Relaxed structures: TiTaNbC3

The Nb and Ta atoms of TiTaNbC3 were arranged in different patterns on the sites that they share. All patterns used one cell of 12 atoms with 4 of these sites, and the atoms and the lattice relaxed.

TiTaNbC3 (P-3m1), P-3m1 order with 33% unlike pairs, relaxed in PBE (GPAW):
{"group": "P-3m1", "cell": {"a": 3.138, "c": 15.339}, "sites": [["C", "2c", 0, 0, 0.2505], ["C", "2d", "1/3", "2/3", 0.0809], ["C", "2d", "1/3", "2/3", 0.5815], ["Nb", "2d", "1/3", "2/3", 0.8351], ["Ta", "2d", "1/3", "2/3", 0.3349], ["Ti", "1a", 0, 0, 0], ["Ti", "1b", 0, 0, 0.5]]}

TiTaNbC3 (P-3m1), P-3m1 order with 0% unlike pairs, relaxed in PBE (GPAW):
{"group": "P-3m1", "cell": {"a": 3.138, "c": 15.337}, "sites": [["C", "1a", 0, 0, 0], ["C", "1b", 0, 0, 0.5], ["C", "2d", "1/3", "2/3", 0.331], ["C", "2d", "1/3", "2/3", 0.8315], ["Nb", "2d", "1/3", "2/3", 0.5848], ["Ta", "2d", "1/3", "2/3", 0.0853], ["Ti", "2c", 0, 0, 0.2504]]}
